LaYSc6 (P-6m2)

The starting structure is a calculated one from the Alexandria database (agm003771547).

The geometry is from r2SCAN (our DFT code, 500 eV cutoff) under symmetry constraints. Single-point runs followed with HLE17 (VASP). Values from PBEsol (our DFT code) and the machine-learned potential PET-OMat-S follow a separate relaxation.

Computing times, on virtual CPUs of a shared AMD EPYC server
Method | k-points | One run
r2SCAN (our DFT code) | 7×7×8 | 1.6 min on 1 CPU
r2SCAN (VASP) | 7×7×8 | not given
PBEsol (our DFT code) | 7×7×8 | 62 s on 1 CPU
r2SCAN+rVV10 (our DFT code) | 7×7×8 | 64 s on 1 CPU
HLE17 (VASP) | 7×7×8 | not given
HSE06 (our DFT code) | 7×7×8 | 1.7 min on 12 CPUs
PET-OMat-S | n/a | under 1 s on 1 CPU
One run is the wall time to compute the 8-atom cell from scratch, at fixed geometry with those k-points, plus any analysis of its bands, orbitals and charges, which differs between methods.

HLE17 is the meta-GGA TPSS with its exchange raised by a quarter and its correlation halved, for band gaps. The density of states is a broadened average over interpolated bands, and can be 20% or more from the value at the Fermi level itself. The k-mesh alone can make changes of about 3% in the density of states, so its trend here is hardly resolved.

Formation energy (eV/atom): r2SCAN gives 0.042, PBEsol gives 0.042, PET-OMat-S gives 0.045
Bulk modulus (GPa): PBEsol gives 48, PET-OMat-S gives 43
Density of states within 0.4 eV of E_F (states/eV per atom): r2SCAN gives 1.61, PBEsol gives 1.66, HLE17 gives 1.99
Shear modulus (GPa): PBEsol gives 26, PET-OMat-S gives 21

At 0 K, PBEsol finds no imaginary vibration at the zone centre. In r2SCAN it is unstable against its elements.

The crystal is hexagonal (P-6m2). Its primitive cell in extended XYZ format, in Å:
8
Lattice="6.872 0 0 -3.436 5.9513 0 0 0 5.3656" pbc="T T T"
Sc 1.762 2.95 0
Sc 5.11 2.95 0
Sc 3.436 0.051 0
Sc 5.105 1.02 2.683
Sc 1.767 1.02 2.683
Sc 3.436 3.911 2.683
Y 0 3.968 2.683
La 0 0 0